Crystal record: CoIr3Ga12 (Amm2)

This crystal was built from IrGa3 (P42/mnm) by replacing 25% of the Ir by Co in an ordered pattern.

The geometry is from PBEsol (GPAW, 650 eV cutoff) under symmetry constraints. Values from the machine-learned potential MACE-MPA-0 follow a separate relaxation.

Computing times, on virtual CPUs of a shared server
Method | k-points | One run
PBEsol (GPAW) | 5×5×5 | 2.5 min on 8 CPUs
MACE-MPA-0 | n/a | under 1 s on 1 CPU
One run is the wall time to compute the 16-atom cell from scratch, at fixed geometry with those k-points, plus any analysis of its bands, orbitals and charges, which differs between methods.

The density of states is a broadened average over interpolated bands, and can be 20% or more from the value at the Fermi level itself. The properties listed below are for a state with no moment on Co.

Formation energy (eV/atom): PBEsol gives −0.352, MACE-MPA-0 gives −0.346
Volume per atom (Å³): PBEsol gives 16.87, MACE-MPA-0 gives 17.42
Bulk modulus (GPa): MACE-MPA-0 gives 112
Density of states within 0.4 eV of E_F (states/eV per atom): PBEsol gives 0.27

It has no band gap in PBEsol, and the states at the Fermi level are mainly Ir d, Co d and Ga p.

At 0 K, MACE-MPA-0 finds no imaginary vibration at the zone centre.

data_CoIr3Ga12
_symmetry_space_group_name_H-M 'Amm2'
_symmetry_Int_Tables_number 38
_cell_length_a 6.569
_cell_length_b 9.045
_cell_length_c 9.088
_cell_angle_alpha 90
_cell_angle_beta 90
_cell_angle_gamma 90
loop_
_atom_site_label
_atom_site_fract_x
_atom_site_fract_y
_atom_site_fract_z
Ga1 0.5 0.2376 0.2648
Ga2 0 0.2751 0.2551
Ga3 0.2338 0 0.3301
Ga4 0.2769 0 0.6259
Ga5 0.2621 0.1481 0.0129
Co1 0.5 0 0.1592
Ir1 0.5 0 0.8455
Ir2 0 0.1587 0.4961